Relaxed structures: SbNbS4

In SbNbS4, every Nb atom was replaced by V or Ta. Each began in the structure of SbNbS4, and the atoms and the lattice relaxed within its symmetry.

SbVS4 (P-6m2), spin-polarized, relaxed in rVV10:
{"group": "P-6m2", "cell": {"a": 3.433, "c": 12.274}, "sites": [["S", "2g", 0, 0, 0.3558], ["S", "2h", "1/3", "2/3", 0.1177], ["Sb", "1d", "1/3", "2/3", 0.5], ["V", "1a", 0, 0, 0]]}

SbVS4 (P-6m2), held on the lattice of SbNbS4, spin-polarized, relaxed in rVV10:
{"group": "P-6m2", "cell": {"a": 3.502, "c": 12.326}, "sites": [["S", "2g", 0, 0, 0.3573], ["S", "2h", "1/3", "2/3", 0.1162], ["Sb", "1d", "1/3", "2/3", 0.5], ["V", "1a", 0, 0, 0]]}
